Computed properties of RhPtAl2 (P4/mmm)

RhPtAl2 was derived from RhNiAl2 (P4/mmm; itself made from NiAl by substitution) by replacing Ni by Pt.

Method
We optimised the atoms and lattice with plane-wave PBEsol in VASP, keeping the symmetry.

Computing times, on virtual CPUs of a shared server
Method | k-points | One run
PBEsol (VASP) | 14×14×7 | 52 s on 1 CPU
LAK (VASP) | 14×14×7 | 6.3 min on 1 CPU
One run is the wall time to compute the 4-atom cell from scratch, at fixed geometry with those k-points, plus any analysis of its bands, orbitals and charges, which differs between methods.

The density of states is a broadened average over interpolated bands, and can be 20% or more from the value at the Fermi level itself. The Fermi velocity is from interpolated bands, which at times puts it 10 to 20% too low.

Properties
Property | PBEsol
Formation energy (eV/atom) | −1.011
Volume per atom (Å³) | 13.74
Density of states at E_F (states/eV per atom) | 0.40
Mean Fermi velocity (10⁵ m/s) | 6.2

It has no band gap in PBEsol. The machine-learned potential SevenNet-0 has no result, as it relaxes the crystal to another structure.

Structure
The crystal is tetragonal (P4/mmm). Its primitive cell in JSON:
{"lattice_angstrom": [[3.0909, 0.0, 0.0], [0.0, 3.0909, 0.0], [0.0, 0.0, 5.7522]], "species": ["Al", "Al", "Pt", "Rh"], "fractional": [[0.5, 0.5, 0.2562], [0.5, 0.5, 0.7438], [0.0, 0.0, 0.0], [0.0, 0.0, 0.5]]}